Relaxed structures: InGaO3

In InGaO3, a fraction x of the Ga atoms was replaced by Al. Every composition used one cell of 10 atoms with 2 of these sites, and the atoms and the lattice relaxed.

In2AlGaO6 (Cm), relaxed in PBE (VASP):
{"group": "Cm", "cell": {"a": 12.722, "b": 3.223, "c": 6.077, "beta": 100.86}, "sites": [["Al", "2a", 0.1575, 0.5, 0.3145], ["Ga", "2a", 0.0991, 0, 0.8083], ["In", "2a", 0.3415, 0, 0.6579], ["In", "2a", 0.4209, 0.5, 0.1816], ["O", "2a", 0.0112, 0.5, 0.3001], ["O", "2a", 0.0154, 0.5, 0.7814], ["O", "2a", 0.1542, 0, 0.1224], ["O", "2a", 0.1651, 0, 0.5521], ["O", "2a", 0.3111, 0.5, 0.4041], ["O", "2a", 0.324, 0.5, 0.8777]]}

InAlO3 (Cm), relaxed in PBE (VASP):
{"group": "Cm", "cell": {"a": 12.304, "b": 3.179, "c": 5.968, "beta": 96.87}, "sites": [["Al", "2a", 0.1024, 0, 0.8221], ["Al", "2a", 0.1526, 0.5, 0.3364], ["In", "2a", 0.3526, 0, 0.6247], ["In", "2a", 0.4296, 0.5, 0.1493], ["O", "2a", 0.0254, 0.5, 0.8071], ["O", "2a", 0.1403, 0, 0.1257], ["O", "2a", 0.1633, 0, 0.5633], ["O", "2a", 0.3069, 0.5, 0.379], ["O", "2a", 0.3278, 0.5, 0.8562], ["O", "2a", 0.4992, 0, 0.3361]]}
